TaAsO5 (C2/c)

This crystal was derived from VPO5 (C2/c) by replacing V by Ta, then replacing P by As.

VASP relaxed the cell in r2SCAN, with PBE PAW potentials (O, As, Ta_pv), a 520 eV cutoff, Gaussian smearing of 0.02 eV. That geometry also served for the hybrid r2SCANh (VASP). A copy was also relaxed with PBEsol (VASP).

Computing times, on virtual CPUs of a shared server
Method | k-points | One run
r2SCAN (VASP) | 5×5×4 | not given
r2SCAN (GPAW) | 5×5×4 | 24 min on 8 CPUs
PBEsol (VASP) | 5×5×4 | not given
TPSS (VASP) | 5×5×4 | not given
r2SCANh (VASP) | 3×3×2 | not given
One run is the wall time to compute the 14-atom cell from scratch, at fixed geometry with those k-points, plus any analysis of its bands, orbitals and charges, which differs between methods.

The r2SCANh k-mesh misses a band edge, which was reached by a step of 0.34 eV along the r2SCAN bands.

Method | Band gap (eV) | Formation energy (eV/atom) | Volume per atom (Å³) | Harmonic-mean electron mass (m_e)
r2SCAN | 4.10 | −2.236 | 13.61 | 0.868
r2SCANh | 4.99 | n/a | n/a | n/a
PBEsol | 3.46 | −2.083 | 13.84 | 0.797

In r2SCAN the gap is indirect; the valence edge is mainly O p; the conduction edge is mainly Ta d.

At 0 K, the machine-learned potential MACE-MPA-0 finds a vibration that is very soft or unstable.

The crystal is monoclinic (C2/c). Its primitive cell in extended XYZ format, in Å:
14
Lattice="3.8577 -3.7721 -0.0475 3.8577 3.7721 -0.0475 -3.6241 0 6.5919" pbc="T T T"
O 3.559 1.833 0.335
O 1.747 -1.833 3.631
O -0.073 0.101 4.285
O 1.739 -0.101 0.989
O 0.532 -1.833 6.162
O 2.344 1.833 2.866
O 4.164 -0.101 2.212
O 2.352 0.101 5.508
O 1.14 3.335 4.896
O 2.952 -3.335 1.6
As 2.952 0.88 1.6
As 1.14 -0.88 4.896
Ta -1.812 0 3.296
Ta 0 0 0

Ta has 6 O at 1.93 to 2.00 Å; As has 4 O at 1.68 to 1.70 Å.